Relaxed structures: Tl2Ga2SeTe3

Biaxial strain was applied to Tl2Ga2SeTe3 in the (100) plane. Positive strain is tensile. Indices refer to the conventional cell of the ordered crystal (Fmm2). On the tetragonal axes of the simpler crystal in which Se and Te aren't told apart, (100) is of the type {001}. The atoms and the rest of the lattice relaxed, so that the only stress is the imposed one.

Tl2Ga2SeTe3 (Fmm2), -1% biaxial strain in the (100) plane, relaxed in PBEsol (GPAW):
{"group": "Fmm2", "cell": {"a": 6.692, "b": 11.493, "c": 11.64}, "sites": [["Ga", "8d", 0.2432, 0, 0.004], ["Se", "4a", 0, 0, 0.1622], ["Te", "4a", 0, 0, 0.824], ["Te", "8c", 0, 0.1758, 0.502], ["Tl", "8b", 0.25, 0.25, 0.2508]]}

Tl2Ga2SeTe3 (Fmm2), +1% biaxial strain in the (100) plane, relaxed in PBEsol (GPAW):
{"group": "Fmm2", "cell": {"a": 6.629, "b": 11.725, "c": 11.876}, "sites": [["Ga", "8d", 0.2435, 0, 0.9964], ["Se", "4a", 0, 0, 0.8406], ["Te", "4a", 0, 0, 0.1741], ["Te", "8c", 0, 0.1738, 0.4976], ["Tl", "8b", 0.25, 0.25, 0.2487]]}

Tl2Ga2SeTe3 (Fmm2), +2% biaxial strain in the (100) plane, relaxed in PBEsol (GPAW):
{"group": "Fmm2", "cell": {"a": 6.599, "b": 11.841, "c": 11.993}, "sites": [["Ga", "8d", 0.2436, 0, 0.0034], ["Se", "4a", 0, 0, 0.158], ["Te", "4a", 0, 0, 0.8268], ["Te", "8c", 0, 0.1728, 0.5026], ["Tl", "8b", 0.25, 0.25, 0.2515]]}

Tl2Ga2SeTe3 (Fmm2), +2% biaxial strain in the (100) plane, other dimensions held, relaxed in PBEsol (GPAW):
{"group": "Fmm2", "cell": {"a": 6.66, "b": 11.841, "c": 11.993}, "sites": [["Ga", "8d", 0.2435, 0, 0.0034], ["Se", "4a", 0, 0, 0.1573], ["Te", "4a", 0, 0, 0.8275], ["Te", "8c", 0, 0.1721, 0.5026], ["Tl", "8b", 0.25, 0.25, 0.2515]]}
